Relaxed structures: TlI

In TlI, one I atom in 16 was replaced by S, Se or Te. All runs used one cell of 32 atoms, in which the atoms and the lattice relaxed.

S substituting for I in TlI (Fm-3m), 1 in 16, relaxed in PBE (GPAW):
{"group": "Im-3m", "cell": {"a": 14.046}, "sites": [["I", "6b", 0, 0, 0.5], ["I", "24h", 0, 0.2492, 0.2492], ["S", "2a", 0, 0, 0], ["Tl", "8c", 0.25, 0.25, 0.25], ["Tl", "12d", 0, 0.25, 0.5], ["Tl", "12e", 0, 0, 0.2189]]}

Se substituting for I in TlI (Fm-3m), 1 in 16, relaxed in PBE (GPAW):
{"group": "Im-3m", "cell": {"a": 14.079}, "sites": [["I", "6b", 0, 0, 0.5], ["I", "24h", 0, 0.2493, 0.2493], ["Se", "2a", 0, 0, 0], ["Tl", "8c", 0.25, 0.25, 0.25], ["Tl", "12d", 0, 0.25, 0.5], ["Tl", "12e", 0, 0, 0.2262]]}

Te substituting for I in TlI (Fm-3m), 1 in 16, spin-polarized, relaxed in PBE (GPAW):
{"group": "Im-3m", "cell": {"a": 14.13}, "sites": [["I", "6b", 0, 0, 0.5], ["I", "24h", 0, 0.2496, 0.2496], ["Te", "2a", 0, 0, 0], ["Tl", "8c", 0.25, 0.25, 0.25], ["Tl", "12d", 0, 0.25, 0.5], ["Tl", "12e", 0, 0, 0.2376]]}
